Relaxed structures: Lu2CdS4

In Lu2CdS4, one Cd atom in 4 was replaced by Ag, Tl or Bi. All runs used one cell of 28 atoms, in which the atoms and the lattice relaxed.

Lu2CdS4 (I41/amd), relaxed in PBE (VASP):
{"group": "I4_1/amd", "origin": 2, "cell": {"a": 7.86, "c": 11.11}, "sites": [["Cd", "4b", 0, 0.25, 0.375], ["Lu", "8c", 0, 0, 0], ["S", "16h", 0, 0.0175, 0.7587]]}

Ag substituting for Cd in Lu2CdS4 (I41/amd), 1 in 4, spin-polarized, relaxed in PBE (VASP):
{"group": "P-4m2", "cell": {"a": 7.824, "c": 11.149}, "sites": [["Ag", "1a", 0, 0, 0], ["Cd", "1c", 0.5, 0.5, 0.5], ["Cd", "2g", 0, 0.5, 0.2485], ["Lu", "4j", 0, 0.2498, 0.6265], ["Lu", "4k", 0.2472, 0.5, 0.8752], ["S", "4j", 0, 0.2345, 0.385], ["S", "4j", 0, 0.2654, 0.8656], ["S", "4k", 0.2342, 0.5, 0.6344], ["S", "4k", 0.2676, 0.5, 0.116]]}

Tl substituting for Cd in Lu2CdS4 (I41/amd), 1 in 4, spin-polarized, relaxed in PBE (VASP):
{"group": "P-4m2", "cell": {"a": 7.912, "c": 11.15}, "sites": [["Cd", "1c", 0.5, 0.5, 0.5], ["Cd", "2g", 0, 0.5, 0.2502], ["Lu", "4j", 0, 0.2522, 0.6219], ["Lu", "4k", 0.2538, 0.5, 0.8723], ["S", "4j", 0, 0.2303, 0.3818], ["S", "4j", 0, 0.2803, 0.8604], ["S", "4k", 0.233, 0.5, 0.6313], ["S", "4k", 0.2662, 0.5, 0.1152], ["Tl", "1a", 0, 0, 0]]}

Bi substituting for Cd in Lu2CdS4 (I41/amd), 1 in 4, relaxed in PBE (VASP):
{"group": "P-4m2", "cell": {"a": 7.926, "c": 11.153}, "sites": [["Bi", "1a", 0, 0, 0], ["Cd", "1c", 0.5, 0.5, 0.5], ["Cd", "2g", 0, 0.5, 0.2519], ["Lu", "4j", 0, 0.253, 0.6199], ["Lu", "4k", 0.2569, 0.5, 0.8708], ["S", "4j", 0, 0.2289, 0.3811], ["S", "4j", 0, 0.2796, 0.861], ["S", "4k", 0.2319, 0.5, 0.6319], ["S", "4k", 0.2661, 0.5, 0.1144]]}
